Monoclinic KBeGdF6 from first principles

The starting structure is that of KBeHoF6 (P21/m), with Ho replaced by Gd.

VASP relaxed the atoms and the lattice in PBE+U, with PBE PAW potentials (Be, F, K_sv, Gd), a 520 eV cutoff, Gaussian smearing of 0.05 eV, U = 6 eV on Gd f and 4×4×4 k-points along the computed cell's own vectors. The spins are collinear and spin–orbit coupling is left out, so no moment has an orbital part. An atom's moment is the part within a sphere round it, so the atoms' moments needn't add up to the cell's. In a test, a search of spin orders like the one below ended with antiparallel spins for three in four known antiferromagnets, and with parallel ones for seven in eight ferromagnets.

Computing times, on virtual CPUs of a shared Intel Xeon server
Method | k-points | Work | Runs | Total CPU time
PBE+U (VASP) | 4×4×4 | 1 cell of 18 atoms, relaxed | 3 | 5.6 h
A total includes any relaxation, mostly from another method's geometry, and further runs for band edges, spin states, other properties or references, whose cells and meshes can differ.

The PBE+U formation energy is against the pure elements, each relaxed by the same method. It includes the fitted corrections of Wang et al. (2021) that the Materials Project uses: −0.462 eV for each F. In a test on known compounds, such values lay typically 0.05 eV per atom from measured enthalpies, and over 0.18 in one case of ten. It doesn't show whether the crystal is stable against other compounds.

The crystal is monoclinic (P21/m). Its 18-atom cell in POSCAR format:
KBeGdF6
1.0
6.4812 0 -0.0107
0 5.9598 0
-2.8056 0 6.6739
Be F K Gd
2 12 2 2
Direct
0.2676 0.25 0.5352
0.7324 0.75 0.4648
0.4865 0.25 0.7327
0.7327 0.5382 0.5932
0.2673 0.4618 0.4068
0.8163 0.502 0.0324
0.1837 0.498 0.9676
0.1837 0.002 0.9676
0.8163 0.998 0.0324
0.9404 0.75 0.41
0.7327 0.9618 0.5932
0.2673 0.0382 0.4068
0.0596 0.25 0.59
0.5135 0.75 0.2673
0.5712 0.25 0.2035
0.4288 0.75 0.7965
0.8879 0.25 0.8179
0.1121 0.75 0.1821

Spin moments in μB, in the same order of atoms:
PBE+U: 0.00 0.00 0.00 0.00 0.00 −0.01 −0.01 −0.01 −0.01 0.00 0.00 0.00 0.00 0.00 0.00 0.00 6.84 6.84

Net spin moment of the 18-atom cell: PBE+U gives 14.00 μB
Formation energy: PBE+U gives −3.879 eV/atom
Volume: PBE+U gives 14.31 Å³ per atom

In PBE+U the state given has parallel spins, and a gap at the computed k-points. Its spins started with sizes of 7 μB on Gd. The crystal was first relaxed from a start with parallel spins, and one other pattern of signs was then tried at that geometry. The first state is the one given. The other had antiparallel spins that cancel, and lay within 1 meV per atom of Gd of it, above or below. So small a difference leaves the true order open. The relaxation kept the symmetry of the atoms and their starting spins. Any distortions of under 0.02 Å were then averaged out.